Relaxed structures: Ru5Rh2Al7

In Ru5Rh2Al7, one Al atom in 14 (site 3 of 4) was replaced by Si, Zn or Sn. All runs used one cell of 28 atoms, in which the atoms and the lattice relaxed.

Ru5Rh2Al7 (P2/m), relaxed in r2SCAN+rVV10:
{"group": "P2/m", "cell": {"a": 6.658, "b": 2.968, "c": 9.407, "beta": 98.07}, "sites": [["Al", "1a", 0, 0, 0], ["Al", "2m", 0.1452, 0, 0.7137], ["Al", "2m", 0.2861, 0, 0.431], ["Al", "2m", 0.4312, 0, 0.1415], ["Rh", "2n", 0.143, 0.5, 0.215], ["Ru", "1f", 0, 0.5, 0.5], ["Ru", "2n", 0.2832, 0.5, 0.9293], ["Ru", "2n", 0.4308, 0.5, 0.6438]]}

Ru5Rh2Al7 (P2/m), relaxed in HISS:
{"group": "P2/m", "cell": {"a": 6.615, "b": 2.965, "c": 9.35, "beta": 98.12}, "sites": [["Al", "1a", 0, 0, 0], ["Al", "2m", 0.1492, 0, 0.7128], ["Al", "2m", 0.288, 0, 0.4342], ["Al", "2m", 0.4332, 0, 0.1407], ["Rh", "2n", 0.1416, 0.5, 0.2161], ["Ru", "1f", 0, 0.5, 0.5], ["Ru", "2n", 0.2819, 0.5, 0.9308], ["Ru", "2n", 0.4337, 0.5, 0.6454]]}

Si substituting for Al (site 3 of 4) in Ru5Rh2Al7 (P2/m), 1 in 14, relaxed in r2SCAN:
28
Lattice="0 -5.9381 0 6.6609 0 0.0005 -1.3315 2.969 9.3062" pbc="T T T"
Al 6.643 -2.969 0.024
Ru 4.677 -4.459 0.656
Ru 4.677 -1.479 0.656
Al 2.682 -2.969 1.304
Al 2.679 0 1.303
Rh 0.665 -4.454 2.003
Rh 0.665 -1.484 2.003
Al 5.317 -2.969 2.68
Al 5.309 0 2.676
Ru 3.319 -4.446 3.312
Ru 3.319 -1.492 3.312
Al 1.33 -2.969 4.026
Al 1.353 0 3.991
Ru -0.652 -1.456 4.696
Ru -0.652 1.456 4.696
Al 3.995 -2.969 5.296
Al 3.964 0 5.277
Ru 1.988 -1.464 6.009
Ru 1.988 1.464 6.009
Al 0.016 -2.969 6.642
Si 0.057 0 6.631
Rh 4.686 -1.461 7.29
Rh 4.686 1.461 7.29
Al 2.644 -2.969 7.987
Al 2.669 0 8.006
Ru 0.629 -1.459 8.609
Ru 0.629 1.459 8.609
Al 5.329 -2.969 9.299

Si substituting for Al (site 3 of 4) in Ru5Rh2Al7 (P2/m), 1 in 14, relaxed in PBEsol:
28
Lattice="0 -5.9238 0 6.6487 0 -0.0004 -1.3303 2.9619 9.2909" pbc="T T T"
Al 6.631 -2.962 0.023
Ru 4.666 -4.448 0.658
Ru 4.666 -1.476 0.658
Al 2.675 -2.962 1.303
Al 2.671 0 1.3
Rh 0.665 -4.443 1.998
Rh 0.665 -1.481 1.998
Al 5.311 -2.962 2.675
Al 5.304 0 2.669
Ru 3.316 -4.435 3.308
Ru 3.316 -1.489 3.308
Al 1.327 -2.962 4.014
Al 1.35 0 3.978
Ru -0.652 -1.452 4.689
Ru -0.652 1.452 4.689
Al 3.986 -2.962 5.292
Al 3.956 0 5.273
Ru 1.979 -1.46 5.996
Ru 1.979 1.46 5.996
Al 0.011 -2.962 6.632
Si 0.047 0 6.622
Rh 4.676 -1.457 7.28
Rh 4.676 1.457 7.28
Al 2.642 -2.962 7.972
Al 2.668 0 7.991
Ru 0.629 -1.454 8.592
Ru 0.629 1.454 8.592
Al 5.318 -2.962 9.283

Si substituting for Al (site 3 of 4) in Ru5Rh2Al7 (P2/m), 1 in 14, relaxed in r2SCAN+rVV10:
28
Lattice="0 -5.9246 0 6.6474 0 0.0008 -1.3283 2.9623 9.2869" pbc="T T T"
Al 6.63 -2.962 0.024
Ru 4.667 -4.448 0.655
Ru 4.667 -1.476 0.655
Al 2.676 -2.962 1.302
Al 2.673 0 1.301
Rh 0.664 -4.444 1.999
Rh 0.664 -1.48 1.999
Al 5.307 -2.962 2.674
Al 5.3 0 2.67
Ru 3.313 -4.435 3.306
Ru 3.313 -1.489 3.306
Al 1.327 -2.962 4.017
Al 1.35 0 3.982
Ru -0.651 -1.454 4.686
Ru -0.651 1.454 4.686
Al 3.988 -2.962 5.286
Al 3.957 0 5.268
Ru 1.984 -1.461 5.996
Ru 1.984 1.461 5.996
Al 0.016 -2.962 6.629
Si 0.055 0 6.618
Rh 4.677 -1.458 7.276
Rh 4.677 1.458 7.276
Al 2.64 -2.962 7.97
Al 2.665 0 7.989
Ru 0.628 -1.456 8.592
Ru 0.628 1.456 8.592
Al 5.318 -2.962 9.28

Si substituting for Al (site 3 of 4) in Ru5Rh2Al7 (P2/m), 1 in 14, relaxed in HISS:
28
Lattice="0 -5.9154 0 6.6027 0 -0.005 -1.3276 2.9577 9.2318" pbc="T T T"
Al 6.587 -2.958 0.018
Ru 4.645 -4.439 0.634
Ru 4.645 -1.476 0.634
Al 2.67 -2.958 1.289
Al 2.669 0 1.286
Rh 0.649 -4.437 1.995
Rh 0.649 -1.478 1.995
Al 5.243 -2.958 2.659
Al 5.238 0 2.655
Ru 3.273 -4.433 3.274
Ru 3.273 -1.483 3.274
Al 1.324 -2.958 4.013
Al 1.341 0 3.98
Ru -0.649 -1.453 4.66
Ru -0.649 1.453 4.66
Al 3.952 -2.958 5.224
Al 3.921 0 5.21
Ru 1.977 -1.46 5.97
Ru 1.977 1.46 5.97
Al 0.031 -2.958 6.584
Si 0.081 0 6.568
Rh 4.646 -1.454 7.219
Rh 4.646 1.454 7.219
Al 2.602 -2.958 7.926
Al 2.624 0 7.943
Ru 0.606 -1.455 8.55
Ru 0.606 1.455 8.55
Al 5.273 -2.958 9.219

Si substituting for Al (site 3 of 4) in Ru5Rh2Al7 (P2/m), 1 in 14, relaxed in HSE06:
28
Lattice="0 -5.934 0 6.6285 0 -0.0036 -1.3307 2.967 9.2656" pbc="T T T"
Al 6.612 -2.967 0.02
Ru 4.663 -4.455 0.638
Ru 4.663 -1.479 0.638
Al 2.678 -2.967 1.295
Al 2.676 0 1.294
Rh 0.653 -4.451 2.001
Rh 0.653 -1.483 2.001
Al 5.269 -2.967 2.668
Al 5.263 0 2.665
Ru 3.289 -4.445 3.288
Ru 3.289 -1.489 3.288
Al 1.327 -2.967 4.025
Al 1.348 0 3.99
Ru -0.652 -1.457 4.677
Ru -0.652 1.457 4.677
Al 3.937 0 5.235
Al 3.97 -2.967 5.25
Ru 1.985 -1.464 5.99
Ru 1.985 1.464 5.99
Al 0.029 -2.967 6.609
Si 0.078 0 6.594
Rh 4.665 -1.459 7.248
Rh 4.665 1.459 7.248
Al 2.617 -2.967 7.953
Al 2.641 0 7.971
Ru 0.611 -1.459 8.581
Ru 0.611 1.459 8.581
Al 5.296 -2.967 9.254

Zn substituting for Al (site 3 of 4) in Ru5Rh2Al7 (P2/m), 1 in 14, relaxed in r2SCAN:
28
Lattice="0 -5.9457 0 6.6745 0 0.0047 -1.3284 2.9729 9.3399" pbc="T T T"
Ru 4.689 -4.461 0.671
Ru 4.689 -1.485 0.671
Al 2.692 -2.973 1.325
Al 2.688 0 1.321
Rh 0.669 -4.459 2.007
Rh 0.669 -1.486 2.007
Al 5.329 -2.973 2.679
Al 5.325 0 2.678
Ru 3.329 -4.457 3.329
Ru 3.329 -1.489 3.329
Al 1.337 -2.973 4.026
Al 1.339 0 4.025
Ru 6.01 -4.459 4.667
Ru 6.01 -1.486 4.667
Al 4.006 -2.973 5.32
Al 4.01 0 5.322
Ru 2.017 -1.486 6.011
Ru 2.017 1.486 6.011
Al 0.017 -2.973 6.667
Zn 0.005 0 6.67
Rh 4.669 -1.495 7.34
Rh 4.669 1.495 7.34
Al 2.665 -2.973 8.018
Al 2.663 0 8.022
Ru 0.663 -1.484 8.685
Ru 0.663 1.484 8.685
Al 5.345 0 9.338
Al -1.323 2.973 9.338

Zn substituting for Al (site 3 of 4) in Ru5Rh2Al7 (P2/m), 1 in 14, relaxed in PBEsol:
28
Lattice="0 -5.9295 0 6.6614 0 0.0045 -1.326 2.9647 9.3224" pbc="T T T"
Ru 4.676 -4.448 0.671
Ru 4.676 -1.481 0.671
Al 2.682 -2.965 1.325
Al 2.68 0 1.323
Rh 0.668 -4.447 2
Rh 0.668 -1.482 2
Al 5.322 -2.965 2.673
Al 5.319 0 2.672
Ru 3.325 -4.445 3.326
Ru 3.325 -1.484 3.326
Al 1.334 -2.965 4.013
Al 1.335 0 4.013
Ru -0.663 -4.448 4.655
Ru -0.663 -1.482 4.655
Al 3.999 -2.965 5.316
Al 4.004 0 5.319
Ru 2.009 -1.482 5.997
Ru 2.009 1.482 5.997
Al 0.013 -2.965 6.655
Zn 0.004 0 6.658
Rh 4.66 -1.49 7.328
Rh 4.66 1.49 7.328
Al 2.662 -2.965 8
Al 2.659 0 8.002
Ru 0.665 -1.48 8.665
Ru 0.665 1.48 8.665
Al 5.336 0 9.319
Al -1.322 2.965 9.321

Zn substituting for Al (site 3 of 4) in Ru5Rh2Al7 (P2/m), 1 in 14, relaxed in r2SCAN+rVV10:
28
Lattice="0 -5.9314 0 6.6602 0 0.0051 -1.3249 2.9657 9.3191" pbc="T T T"
Ru 4.679 -4.45 0.67
Ru 4.679 -1.481 0.67
Al 2.685 -2.966 1.322
Al 2.682 0 1.319
Rh 0.668 -4.449 2.002
Rh 0.668 -1.483 2.002
Al 5.319 -2.966 2.673
Al 5.315 0 2.672
Ru 3.322 -4.446 3.322
Ru 3.322 -1.485 3.322
Al 1.334 -2.966 4.017
Al 1.336 0 4.015
Ru 5.998 -4.449 4.658
Ru 5.998 -1.482 4.658
Al 3.998 -2.966 5.31
Al 4.002 0 5.312
Ru 2.012 -1.482 5.998
Ru 2.012 1.482 5.998
Al 0.016 -2.966 6.653
Zn 0.005 0 6.655
Rh 4.66 -1.491 7.324
Rh 4.66 1.491 7.324
Al 2.66 -2.966 8
Al 2.659 0 8.004
Ru 0.663 -1.48 8.664
Ru 0.663 1.48 8.664
Al -1.319 -2.966 9.317
Al 5.334 0 9.318

Zn substituting for Al (site 3 of 4) in Ru5Rh2Al7 (P2/m), 1 in 14, relaxed in HISS:
28
Lattice="0 -5.9343 0 6.6171 0 -0.0005 -1.3241 2.9671 9.2642" pbc="T T T"
Al 0.007 0 0.001
Ru 4.662 -4.452 0.647
Ru 4.662 -1.483 0.647
Al 2.683 -2.967 1.303
Al 2.678 0 1.297
Rh 0.652 -4.45 2.002
Rh 0.652 -1.484 2.002
Al 5.253 -2.967 2.665
Al 5.25 0 2.659
Ru 3.278 -4.449 3.279
Ru 3.278 -1.485 3.279
Al 1.33 -2.967 4.025
Al 1.329 0 4.027
Ru 5.951 -4.448 4.617
Ru 5.951 -1.487 4.617
Al 3.951 -2.967 5.243
Al 3.966 0 5.242
Ru 2.023 -1.484 5.976
Ru 2.023 1.484 5.976
Al 0.046 -2.967 6.603
Zn 0.021 0 6.61
Rh 4.631 -1.496 7.266
Rh 4.631 1.496 7.266
Al 2.622 -2.967 7.957
Al 2.615 0 7.961
Ru 0.641 -1.484 8.635
Ru 0.641 1.484 8.635
Al -1.322 0 9.257

Zn substituting for Al (site 3 of 4) in Ru5Rh2Al7 (P2/m), 1 in 14, relaxed in HSE06:
28
Lattice="0 -5.9476 0 6.6465 0 0.0035 -1.3244 2.9738 9.2979" pbc="T T T"
Al 0.007 0 0.001
Ru 4.679 -4.463 0.658
Ru 4.679 -1.485 0.658
Al 2.69 -2.974 1.312
Al 2.685 0 1.309
Rh 0.659 -4.46 2.006
Rh 0.659 -1.488 2.006
Al 5.287 -2.974 2.672
Al 5.284 0 2.67
Ru 3.299 -4.458 3.3
Ru 3.299 -1.489 3.3
Al 1.335 -2.974 4.031
Al 1.335 0 4.031
Ru 5.981 -4.457 4.637
Ru 5.981 -1.491 4.637
Al 3.979 -2.974 5.275
Al 3.993 0 5.275
Ru 2.029 -1.485 5.994
Ru 2.029 1.485 5.994
Al 0.039 -2.974 6.629
Zn 0.016 0 6.636
Rh 4.653 -1.5 7.3
Rh 4.653 1.5 7.3
Al 2.643 -2.974 7.985
Al 2.638 0 7.991
Ru 0.651 -1.487 8.661
Ru 0.651 1.487 8.661
Al -1.324 0 9.291

Sn substituting for Al (site 3 of 4) in Ru5Rh2Al7 (P2/m), 1 in 14, relaxed in r2SCAN:
28
Lattice="0 -5.9891 0 6.7064 0 0.0041 -1.3355 2.9945 9.3852" pbc="T T T"
Al 6.688 -2.995 0.044
Al 6.699 0 0.024
Ru 4.71 -4.496 0.669
Ru 4.71 -1.493 0.669
Al 2.705 -2.995 1.334
Al 2.709 0 1.352
Rh 0.671 -4.492 2.023
Rh 0.671 -1.497 2.023
Al 5.341 -2.995 2.666
Al 5.345 0 2.683
Ru 3.344 -4.486 3.333
Ru 3.344 -1.503 3.333
Al 1.355 -2.995 4.042
Al 1.37 0 4.018
Ru 6.035 -4.475 4.66
Ru 6.035 -1.514 4.66
Al 4.04 -2.995 5.316
Al 4.007 0 5.307
Ru 2.068 -1.517 6.036
Ru 2.068 1.517 6.036
Al 0.036 -2.995 6.694
Sn 0.017 0 6.7
Rh 4.666 -1.528 7.383
Rh 4.666 1.528 7.383
Al 2.645 -2.995 8.077
Al 2.685 0 8.084
Ru 0.655 -1.514 8.762
Ru 0.655 1.514 8.762

Sn substituting for Al (site 3 of 4) in Ru5Rh2Al7 (P2/m), 1 in 14, relaxed in PBEsol:
28
Lattice="0 -5.973 0 6.6934 0 0.0028 -1.3348 2.9865 9.3681" pbc="T T T"
Al 6.675 -2.986 0.041
Al 6.685 0 0.022
Ru 4.697 -4.484 0.669
Ru 4.697 -1.489 0.669
Al 2.696 -2.986 1.333
Al 2.701 0 1.351
Rh 0.671 -4.48 2.017
Rh 0.671 -1.493 2.017
Al 5.335 -2.986 2.658
Al 5.339 0 2.675
Ru 3.341 -4.474 3.33
Ru 3.341 -1.499 3.33
Al 1.35 -2.986 4.028
Al 1.365 0 4.007
Ru 6.023 -4.463 4.65
Ru 6.023 -1.51 4.65
Al 4.034 -2.986 5.313
Al 4 0 5.305
Ru 2.061 -1.514 6.02
Ru 2.061 1.514 6.02
Al 0.03 -2.986 6.683
Sn 0.013 0 6.689
Rh 4.654 -1.524 7.371
Rh 4.654 1.524 7.371
Al 2.64 -2.986 8.059
Al 2.679 0 8.065
Ru 0.654 -1.51 8.744
Ru 0.654 1.51 8.744

Sn substituting for Al (site 3 of 4) in Ru5Rh2Al7 (P2/m), 1 in 14, relaxed in r2SCAN+rVV10:
28
Lattice="0 -5.9748 0 6.6922 0 0.0044 -1.3323 2.9874 9.3646" pbc="T T T"
Al 6.674 -2.987 0.043
Al 6.685 0 0.024
Ru 4.699 -4.485 0.668
Ru 4.699 -1.49 0.668
Al 2.699 -2.987 1.332
Al 2.703 0 1.349
Rh 0.67 -4.482 2.018
Rh 0.67 -1.493 2.018
Al 5.331 -2.987 2.66
Al 5.335 0 2.677
Ru 3.337 -4.475 3.327
Ru 3.337 -1.5 3.327
Al 1.352 -2.987 4.032
Al 1.367 0 4.009
Ru 6.023 -4.465 4.651
Ru 6.023 -1.51 4.651
Al 4.032 -2.987 5.306
Al 3.999 0 5.298
Ru 2.064 -1.513 6.022
Ru 2.064 1.513 6.022
Al 0.035 -2.987 6.68
Sn 0.016 0 6.686
Rh 4.657 -1.524 7.367
Rh 4.657 1.524 7.367
Al 2.64 -2.987 8.059
Al 2.68 0 8.066
Ru 0.654 -1.51 8.742
Ru 0.654 1.51 8.742

Sn substituting for Al (site 3 of 4) in Ru5Rh2Al7 (P2/m), 1 in 14, relaxed in HISS:
28
Lattice="0 -5.964 0 6.6471 0 0 -1.3295 2.982 9.3128" pbc="T T T"
Al 6.631 -2.982 0.042
Al 6.642 0 0.02
Ru 4.678 -4.477 0.65
Ru 4.678 -1.487 0.65
Al 2.697 -2.982 1.317
Al 2.699 0 1.331
Rh 0.656 -4.473 2.014
Rh 0.656 -1.491 2.014
Al 5.27 -2.982 2.652
Al 5.272 0 2.665
Ru 3.299 -4.468 3.295
Ru 3.299 -1.496 3.295
Al 1.349 -2.982 4.033
Al 1.362 0 4.003
Ru 5.981 -4.458 4.623
Ru 5.981 -1.506 4.623
Al 3.99 -2.982 5.248
Al 3.959 0 5.237
Ru 2.052 -1.506 6.003
Ru 2.052 1.506 6.003
Al 0.051 -2.982 6.635
Sn 0.022 0 6.646
Rh 4.631 -1.522 7.313
Rh 4.631 1.522 7.313
Al 2.609 -2.982 8.017
Al 2.651 0 8.027
Ru 0.636 -1.506 8.699
Ru 0.636 1.506 8.699

Sn substituting for Al (site 3 of 4) in Ru5Rh2Al7 (P2/m), 1 in 14, relaxed in HSE06:
28
Lattice="0 -5.9832 0 6.6732 0 0.0009 -1.3333 2.9916 9.3461" pbc="T T T"
Al 6.656 -2.992 0.043
Al 6.666 0 0.021
Ru 4.695 -4.491 0.653
Ru 4.695 -1.492 0.653
Al 2.704 -2.992 1.325
Al 2.707 0 1.34
Rh 0.66 -4.488 2.021
Rh 0.66 -1.496 2.021
Al 5.294 -2.992 2.658
Al 5.298 0 2.673
Ru 3.315 -4.483 3.31
Ru 3.315 -1.5 3.31
Al 1.353 -2.992 4.042
Al 1.367 0 4.014
Ru 6.005 -4.472 4.639
Ru 6.005 -1.512 4.639
Al 4.011 -2.992 5.273
Al 3.977 0 5.263
Ru 2.062 -1.513 6.021
Ru 2.062 1.513 6.021
Al 0.048 -2.992 6.661
Sn 0.022 0 6.67
Rh 4.648 -1.528 7.342
Rh 4.648 1.528 7.342
Al 2.621 -2.992 8.045
Al 2.664 0 8.053
Ru 0.639 -1.511 8.732
Ru 0.639 1.511 8.732
